AlB4P5 (Imm2)

This crystal was derived from InB4N5 (Imm2; itself made from BN by substitution) by replacing In by Al, then replacing N by P.

How was it computed?
The geometry is from r2SCAN (VASP, 520 eV cutoff) under symmetry constraints. Single-point runs followed with the hybrid HSE06 (VASP) and RPA@r2SCAN (VASP). Values from PBEsol (VASP) follow a separate relaxation.

Computing times, on virtual CPUs of a shared Intel Xeon server
Method | k-points | One run
r2SCAN (VASP) | 8×8×8 | not given
r2SCAN (GPAW) | 8×8×8 | 17 min on 6 CPUs
PBEsol (VASP) | 8×8×8 | not given
SCAN (VASP) | 8×8×8 | not given
HSE06 (VASP) | 5×5×5 | not given
RPA@r2SCAN (VASP) | n/a | not given
One run is the wall time to compute the 10-atom cell from scratch, at fixed geometry with those k-points, plus any analysis of its bands, orbitals and charges, which differs between methods. Semilocal runs correct the energies, forces and stresses of HSE06 (VASP) for a coarse k-mesh, and a single run's time leaves them out. The RPA's time for a cell covers about twenty starts of its program, on the primitive cell and several k-meshes, which count as one run.

The formation energy's elemental references include orthorhombic P. The RPA's numerical error is about 5 meV per atom in a crystal with a clear gap and 15 in one without, or at times three times that, so it doesn't resolve smaller differences. The HSE06 k-mesh is coarse, which can put its gap about 0.05 eV off.

What does the calculation predict?
Property | Method and value
Band gap (eV) | r2SCAN gives 0.68, HSE06 gives 1.16, PBEsol gives 0.20
Formation energy (eV/atom) | r2SCAN gives −0.383, PBEsol gives −0.316, RPA@r2SCAN gives −0.412
Volume per atom (Å³) | r2SCAN gives 13.20, PBEsol gives 13.08

In r2SCAN the gap is nearly direct; the valence edge is mainly P p.

What is known of its stability?
At 0 K, the machine-learned potential MACE-MPA-0 finds no imaginary vibration in a supercell of 80 atoms.

Where are the atoms?
data_AlB4P5
_symmetry_space_group_name_H-M 'Imm2'
_symmetry_Int_Tables_number 44
_cell_length_a 3.31
_cell_length_b 16.808
_cell_length_c 4.745
_cell_angle_alpha 90
_cell_angle_beta 90
_cell_angle_gamma 90
loop_
_atom_site_label
_atom_site_fract_x
_atom_site_fract_y
_atom_site_fract_z
B1 0 0.3925 0.0001
B2 0 0.2058 0.0046
P1 0 0.5 0.1822
P2 0 0.115 0.2666
P3 0 0.2996 0.2618
Al1 0 0 0.0016

Al has 4 P at 2.24 to 2.31 Å; B has 4 P at 1.97 to 2.02 Å.